Trigonal Ba2RhFe from first principles

Ba2RhFe was modelled from Ba2RhNi (R3m) by replacing Ni by Fe.

How was it computed?
Structure relaxed by r2SCAN in our DFT code. Also run on that structure: PBEsol+SOC (VASP). Relaxed separately: the hybrid HSE06 (our DFT code) and PBEsol (our DFT code).

Computing times, on virtual CPUs of a shared AMD EPYC server
Method | k-points | One run
r2SCAN (our DFT code) | 10×10×10 | 4.1 min on 1 CPU
PBEsol (our DFT code) | 10×10×10 | 2.5 min on 1 CPU
PBEsol+SOC (VASP) | 10×10×10 | not given
r2SCAN+rVV10 (our DFT code) | 10×10×10 | 79 s on 2 CPUs
HSE06 (our DFT code) | 8×8×8 | 76 s on 12 CPUs
One run is the wall time to compute the 4-atom cell from scratch, at fixed geometry with those k-points, plus any analysis of its bands, orbitals and charges, which differs between methods.

r2SCAN tends to overstate a metal's moments. HSE06 tends to make a metal's bands too wide and its moments too large, so a GGA is often nearer to measurement. The density of states is a broadened average over interpolated bands, and can be 20% or more from the value at the Fermi level itself. The spins were started parallel, and another order may lie lower.

Where are the atoms?
The crystal is trigonal (R3m). Its primitive cell in POSCAR format:
Ba2RhFe
1.0
4.3367 0 0
-2.1684 -3.7557 0
0 2.5038 -8.7644
Fe Rh Ba
1 1 2
Direct
0.4134 0.8269 0.2403
0.7471 0.4942 0.2413
0.997 0.994 0.991
0.1635 0.3269 0.4904

What is known of its stability?
At 0 K, r2SCAN finds no imaginary vibration at the zone centre, though the machine-learned potential PET-OMat-S finds almost no stiffness against one strain.

What does the calculation predict?
Property | Method and value
Formation energy (eV/atom) | r2SCAN gives −0.027, HSE06 gives −0.146, PBEsol gives 0.049
Spin moment per atom (μB) | r2SCAN gives 0.81, HSE06 gives 0.89, PBEsol gives 0.65, PBEsol+SOC gives 0.69
Volume per atom (Å³) | r2SCAN gives 35.69, HSE06 gives 37.32, PBEsol gives 32.58
Bulk modulus (GPa) | PBEsol gives 23
Density of states at E_F (states/eV per atom) | r2SCAN gives 0.77, HSE06 gives 0.68, PBEsol gives 0.76, PBEsol+SOC gives 1.09
Shear modulus (GPa) | PBEsol gives 8

It has no band gap in r2SCAN, and the states at the Fermi level are mainly Fe d, Ba s and Ba d. It has none in HSE06 either.